Relaxed structures: SrPd2Bi2

In SrPd2Bi2, one Bi atom in 12 (5-fold site) was replaced by Mg, Ge or Sb. All runs used one cell of 30 atoms, in which the atoms and the lattice relaxed.

SrPd2Bi2 (P-1), relaxed in PBEsol:
{"group": "P-1", "cell": {"a": 4.748, "b": 4.901, "c": 10.699, "alpha": 92.31, "beta": 90.12, "gamma": 90.1}, "sites": [["Bi", "2i", 0.2496, 0.7489, 0.5038], ["Bi", "2i", 0.2523, 0.2974, 0.8812], ["Pd", "2i", 0.2471, 0.8152, 0], ["Pd", "2i", 0.2512, 0.2565, 0.6298], ["Sr", "2i", 0.249, 0.2379, 0.2381]]}

SrPd2Bi2 (P-1), relaxed in HSE06:
{"group": "P-1", "cell": {"a": 4.791, "b": 4.914, "c": 10.805, "alpha": 92.07, "beta": 90.25, "gamma": 90.25}, "sites": [["Bi", "2i", 0.2497, 0.7484, 0.503], ["Bi", "2i", 0.2542, 0.2891, 0.8816], ["Pd", "2i", 0.2448, 0.8072, 0], ["Pd", "2i", 0.2514, 0.2543, 0.6303], ["Sr", "2i", 0.2484, 0.2421, 0.2378]]}

Mg substituting for Bi (5-fold site) in SrPd2Bi2 (P-1), 1 in 12, relaxed in PBEsol:
30
Lattice="4.94 4.7412 -0.0497 4.9471 -9.4898 -0.0525 -4.4976 0.0001 -10.4821" pbc="T T T"
Pd 1.297 -3.552 -10.491
Bi 3.816 -3.603 -9.433
Bi -1.136 -3.56 -9.314
Bi -1.117 1.214 -9.312
Sr 1.505 -5.96 -8.012
Sr 1.46 -1.17 -8.015
Sr 1.509 3.568 -8.038
Pd 3.978 -3.584 -6.732
Pd 3.894 1.202 -6.666
Pd -1.04 1.176 -6.602
Bi 1.473 -3.571 -5.39
Bi 6.401 -3.594 -5.306
Bi 3.944 -1.207 -5.304
Bi 1.44 1.218 -5.287
Bi 3.963 -5.926 -5.238
Bi -1.042 -1.189 -5.154
Pd 1.478 -1.21 -3.99
Pd 1.469 -5.908 -3.931
Pd 6.416 -5.941 -3.783
Sr 3.917 -8.257 -2.555
Sr 3.885 -3.575 -2.558
Sr 3.894 1.149 -2.612
Bi 1.56 -1.19 -1.3
Bi 6.484 -1.193 -1.283
Mg 6.516 -5.901 -1.123
Pd 5.842 -8.29 -0.071
Pd 4.108 -5.924 -0.056
Pd 4.029 -1.177 -0.069
Pd 5.8 1.192 -0.109
Pd 4.097 3.535 -0.065

Mg substituting for Bi (5-fold site) in SrPd2Bi2 (P-1), 1 in 12, relaxed in r2SCAN:
30
Lattice="4.9633 4.799 -0.0331 4.9739 -9.6091 -0.0357 -4.5562 0.0014 -10.5874" pbc="T T T"
Pd 1.291 -3.593 -10.585
Bi 3.829 -3.654 -9.506
Bi -1.146 -3.604 -9.379
Bi -1.124 1.224 -9.383
Sr 1.496 -6.035 -8.074
Sr 1.45 -1.184 -8.086
Sr 1.5 3.607 -8.107
Pd 3.987 -3.636 -6.776
Pd 3.894 1.219 -6.689
Pd -1.059 1.191 -6.646
Bi 1.463 -3.616 -5.429
Bi 3.944 -1.228 -5.353
Bi 3.97 -6.002 -5.276
Bi 6.413 -3.646 -5.322
Bi 1.426 1.237 -5.309
Bi -1.073 -1.2 -5.202
Pd 1.454 -5.985 -3.987
Pd 1.46 -1.227 -4.043
Pd 6.425 -6.012 -3.77
Sr 3.915 -8.354 -2.553
Sr 3.885 -3.621 -2.565
Sr 3.896 1.159 -2.622
Bi 1.538 -1.204 -1.328
Bi 6.474 -1.202 -1.294
Mg 6.522 -5.972 -1.097
Pd 5.908 -8.387 -0.06
Pd 4.019 -1.196 -0.055
Pd 5.856 1.213 -0.102
Pd 4.113 -5.993 -0.029
Pd 4.101 3.567 -0.04

Mg substituting for Bi (5-fold site) in SrPd2Bi2 (P-1), 1 in 12, relaxed in HSE06:
30
Lattice="4.953 4.7969 -0.0357 4.9566 -9.5978 -0.0451 -4.5345 -0.0059 -10.5894" pbc="T T T"
Pd -0.454 -5.982 -10.623
Pd 1.307 -3.58 -10.579
Bi 3.844 -3.65 -9.548
Bi -1.133 -3.603 -9.409
Bi -1.101 1.217 -9.399
Sr 1.506 -6.025 -8.081
Sr 1.464 -1.186 -8.087
Sr 1.514 3.597 -8.113
Pd 3.972 -3.615 -6.813
Pd -1.049 1.178 -6.663
Pd 3.89 1.214 -6.713
Bi 1.462 -3.619 -5.42
Bi 3.945 -1.227 -5.353
Bi 3.961 -5.99 -5.312
Bi 6.395 -3.643 -5.337
Bi 1.427 1.225 -5.308
Bi -1.069 -1.208 -5.204
Pd 1.47 -5.989 -3.965
Pd 1.46 -1.234 -4.023
Pd 6.396 -6.009 -3.782
Sr 3.899 -8.34 -2.574
Sr 3.868 -3.614 -2.574
Sr 3.882 1.148 -2.628
Bi 1.528 -1.213 -1.303
Bi 6.455 -1.194 -1.269
Mg 6.495 -5.955 -1.091
Pd 5.907 -8.379 -0.074
Pd 3.997 -1.191 -0.062
Pd 5.843 1.209 -0.104
Pd 4.078 3.562 -0.054

Ge substituting for Bi (5-fold site) in SrPd2Bi2 (P-1), 1 in 12, relaxed in PBEsol:
30
Lattice="4.8279 4.7755 -0.0059 4.8104 -9.533 0.0661 -4.5349 0.0478 -10.6446" pbc="T T T"
Bi 3.812 -3.56 -9.476
Bi -1.143 -3.594 -9.364
Bi -1.117 1.095 -9.293
Sr 1.425 -5.896 -8.09
Sr 1.386 -1.187 -8.093
Sr 1.342 3.565 -8.123
Pd 3.787 -3.579 -6.771
Pd 3.752 1.251 -6.687
Pd -1.031 1.221 -6.625
Bi 1.354 -3.552 -5.339
Bi 6.151 -3.577 -5.269
Bi 3.742 -1.178 -5.332
Bi 3.77 -5.909 -5.201
Bi -1.09 -1.169 -5.215
Bi 1.357 1.243 -5.243
Pd 1.352 -1.193 -3.879
Pd 6.116 -1.157 -3.918
Pd 6.136 -5.904 -3.635
Sr 3.702 -3.527 -2.487
Sr 3.691 1.195 -2.505
Sr 3.704 -8.334 -2.444
Ge 6.194 -5.822 -1.218
Bi 6.287 -1.164 -1.23
Bi 1.31 -1.066 -1.177
Pd 4.013 -5.947 -0.058
Pd 3.547 3.381 -0.108
Pd 5.983 -7.971 -0.021
Pd 5.816 -3.662 -0.05
Pd 3.889 -1.291 0.016
Pd 5.747 1.274 -0.003

Ge substituting for Bi (5-fold site) in SrPd2Bi2 (P-1), 1 in 12, relaxed in r2SCAN:
30
Lattice="4.8756 4.8341 0.0167 4.8248 -9.6161 0.0632 -4.5998 0.0184 -10.7548" pbc="T T T"
Bi 3.818 -3.59 -9.529
Bi -1.142 -3.634 -9.45
Bi -1.112 1.13 -9.386
Sr 1.397 -5.971 -8.16
Sr 1.376 -1.195 -8.168
Sr 1.365 3.604 -8.198
Pd 3.797 -3.614 -6.8
Pd -1.047 1.227 -6.686
Pd 3.777 1.265 -6.725
Bi 1.341 -3.593 -5.386
Bi 3.753 -1.187 -5.371
Bi 6.179 -3.611 -5.302
Bi -1.117 -1.189 -5.275
Bi 1.357 1.255 -5.291
Bi 3.773 -5.971 -5.249
Pd 6.143 -1.166 -3.955
Pd 1.34 -1.207 -3.937
Pd 6.153 -5.961 -3.66
Sr 3.702 -8.414 -2.466
Sr 3.706 -3.565 -2.499
Sr 3.711 1.214 -2.509
Ge 6.175 -5.913 -1.232
Bi 6.29 -1.185 -1.24
Bi 1.289 -1.096 -1.211
Pd 3.517 3.472 -0.098
Pd 6.019 -8.055 -0.007
Pd 4.003 -5.993 -0.048
Pd 5.895 -3.746 -0.045
Pd 3.882 -1.27 0.025
Pd 5.844 1.284 0.013

Ge substituting for Bi (5-fold site) in SrPd2Bi2 (P-1), 1 in 12, relaxed in HSE06:
30
Lattice="4.869 4.8226 -0.0032 4.8307 -9.6059 0.0659 -4.5703 0.0392 -10.7245" pbc="T T T"
Bi 3.841 -3.578 -9.566
Bi -1.126 -3.615 -9.445
Bi -1.093 1.124 -9.4
Sr 1.384 3.611 -8.182
Sr 1.429 -5.954 -8.137
Sr 1.4 -1.177 -8.145
Pd 3.809 -3.601 -6.826
Pd -1.045 1.228 -6.699
Pd 3.784 1.274 -6.734
Bi 1.359 -3.582 -5.375
Bi 3.771 -1.181 -5.371
Bi 3.796 -5.958 -5.251
Bi 6.188 -3.612 -5.301
Bi -1.106 -1.175 -5.254
Bi 1.361 1.263 -5.291
Pd 1.358 -1.195 -3.918
Pd 6.165 -1.169 -3.948
Pd 6.166 -5.953 -3.605
Sr 3.713 -8.391 -2.477
Sr 3.704 -3.565 -2.515
Sr 3.712 1.2 -2.532
Ge 6.195 -5.88 -1.166
Bi 6.293 -1.175 -1.227
Bi 1.301 -1.096 -1.184
Pd 3.555 3.434 -0.114
Pd 6.021 -8.05 -0.007
Pd 4 -5.984 -0.045
Pd 5.865 -3.696 -0.04
Pd 3.881 -1.285 0.004
Pd 5.837 1.281 -0.006

Sb substituting for Bi (5-fold site) in SrPd2Bi2 (P-1), 1 in 12, relaxed in PBEsol:
30
Lattice="4.8759 4.7406 -0.0056 4.8582 -9.4631 -0.0301 -4.5104 -0.0239 -10.6968" pbc="T T T"
Pd -0.543 -1.196 -10.708
Bi 3.766 -3.531 -9.45
Bi -1.111 -3.566 -9.448
Bi -1.119 1.171 -9.42
Sr 1.443 -5.92 -8.181
Sr 1.432 -1.191 -8.165
Sr 1.429 3.54 -8.178
Pd -1.026 -3.553 -6.763
Pd 3.851 -3.56 -6.766
Pd -1.02 1.184 -6.738
Bi 1.397 -3.562 -5.403
Bi 6.269 -3.57 -5.405
Bi 1.405 1.19 -5.384
Bi 3.828 -5.922 -5.314
Bi -1.058 -1.191 -5.31
Bi 3.82 -1.184 -5.334
Pd 1.373 -1.194 -3.964
Pd 6.239 -1.193 -3.976
Pd 6.244 -5.924 -3.889
Sr 3.767 -8.304 -2.566
Sr 3.802 -3.56 -2.562
Sr 3.766 1.198 -2.543
Sb 6.331 -5.93 -1.3
Bi 1.463 -1.184 -1.276
Bi 6.364 -1.201 -1.29
Pd 5.792 -8.233 -0.071
Pd 4.002 -5.896 -0.056
Pd 5.815 -3.631 -0.063
Pd 3.876 3.582 -0.058
Pd 5.781 1.181 -0.014

Sb substituting for Bi (5-fold site) in SrPd2Bi2 (P-1), 1 in 12, relaxed in r2SCAN:
30
Lattice="4.9059 4.7927 0.0077 4.894 -9.5732 -0.0176 -4.569 -0.0227 -10.8063" pbc="T T T"
Pd -0.601 -1.207 -10.805
Bi -1.116 -3.604 -9.523
Bi 3.793 -3.574 -9.515
Bi -1.123 1.185 -9.497
Sr 1.44 -5.989 -8.256
Sr 1.425 3.579 -8.256
Sr 1.429 -1.206 -8.24
Pd -1.039 -3.595 -6.812
Pd 3.87 -3.603 -6.805
Pd -1.035 1.194 -6.789
Bi 3.841 -5.993 -5.362
Bi 1.396 -3.602 -5.442
Bi 6.3 -3.613 -5.432
Bi -1.08 -1.206 -5.366
Bi 3.831 -1.201 -5.378
Bi 1.401 1.204 -5.425
Pd 1.363 -1.205 -4.009
Pd 6.263 -1.208 -4.01
Pd 6.265 -5.993 -3.918
Sr 3.783 -8.397 -2.576
Sr 3.811 -3.604 -2.568
Sr 3.776 1.209 -2.552
Sb 6.343 -5.998 -1.309
Bi 1.437 -1.197 -1.295
Bi 6.374 -1.222 -1.298
Pd 5.859 -8.32 -0.056
Pd 4.01 -5.962 -0.041
Pd 5.876 -3.683 -0.047
Pd 5.845 1.187 0
Pd 3.865 3.621 -0.049

Sb substituting for Bi (5-fold site) in SrPd2Bi2 (P-1), 1 in 12, relaxed in HSE06:
30
Lattice="4.8951 4.7898 0.0053 4.8601 -9.5437 -0.0281 -4.5406 -0.0361 -10.8059" pbc="T T T"
Bi -1.095 -3.597 -9.547
Bi 3.792 -3.556 -9.547
Bi -1.092 1.181 -9.521
Sr 1.444 -5.977 -8.262
Sr 1.448 3.573 -8.252
Sr 1.443 -1.204 -8.242
Pd -1.034 -3.595 -6.835
Pd 3.853 -3.592 -6.835
Pd -1.029 1.184 -6.812
Bi 3.823 -5.977 -5.379
Bi 1.39 -3.593 -5.443
Bi 6.273 -3.597 -5.438
Bi -1.074 -1.21 -5.372
Bi 3.821 -1.196 -5.385
Bi 1.401 1.202 -5.43
Pd 1.361 -1.199 -3.994
Pd 6.246 -1.196 -3.997
Pd 6.235 -5.973 -3.907
Sr 3.749 -8.373 -2.591
Sr 3.782 -3.595 -2.577
Sr 3.755 1.21 -2.558
Sb 6.298 -5.982 -1.297
Bi 1.421 -1.199 -1.279
Bi 6.339 -1.218 -1.283
Pd 5.837 -8.302 -0.063
Pd 3.97 -5.934 -0.051
Pd 5.861 -3.672 -0.051
Pd 3.844 3.629 -0.051
Pd 3.935 -1.169 -0.008
Pd 5.844 1.188 -0.003
